Relaxed structures: GeSiAs2Cl2

Biaxial strain was applied to GeSiAs2Cl2 in the (001) plane. Positive strain is tensile. Indices refer to the conventional cell of the ordered crystal (C2). The atoms and the rest of the lattice relaxed, so that the only stress is the imposed one.

GeSiAs2Cl2 (C2), +0.75% biaxial strain in the (001) plane, relaxed in PBE+D3(BJ) (Quantum ESPRESSO):
{"group": "C2", "cell": {"a": 7.88, "b": 11.126, "c": 5.153, "beta": 128.33}, "sites": [["As", "4c", 0.2007, 0.1521, 0.459], ["Cl", "4c", 0.192, 0.9038, 0.9608], ["Ge", "2b", 0, 0.6181, 0.5], ["Si", "2a", 0, 0.0201, 0]]}

GeSiAs2Cl2 (C2), +1.5% biaxial strain in the (001) plane, relaxed in PBE+D3(BJ) (Quantum ESPRESSO):
{"group": "C2", "cell": {"a": 7.934, "b": 11.209, "c": 5.148, "beta": 128.76}, "sites": [["As", "4c", 0.2034, 0.1516, 0.4612], ["Cl", "4c", 0.19, 0.9046, 0.9598], ["Ge", "2b", 0, 0.6177, 0.5], ["Si", "2a", 0, 0.0201, 0]]}

GeSiAs2Cl2 (C2), +2.25% biaxial strain in the (001) plane, relaxed in PBE+D3(BJ) (Quantum ESPRESSO):
{"group": "C2", "cell": {"a": 7.992, "b": 11.292, "c": 5.152, "beta": 129.22}, "sites": [["As", "4c", 0.206, 0.1509, 0.4631], ["Cl", "4c", 0.1879, 0.9054, 0.9587], ["Ge", "2b", 0, 0.6172, 0.5], ["Si", "2a", 0, 0.0201, 0]]}

GeSiAs2Cl2 (C2), +2.25% biaxial strain in the (001) plane, other dimensions held, relaxed in PBE+D3(BJ) (Quantum ESPRESSO):
{"group": "C2", "cell": {"a": 7.997, "b": 11.292, "c": 5.203, "beta": 128.48}, "sites": [["As", "4c", 0.2035, 0.1509, 0.4549], ["Cl", "4c", 0.1864, 0.906, 0.9552], ["Ge", "2b", 0, 0.6157, 0.5], ["Si", "2a", 0, 0.0205, 0]]}
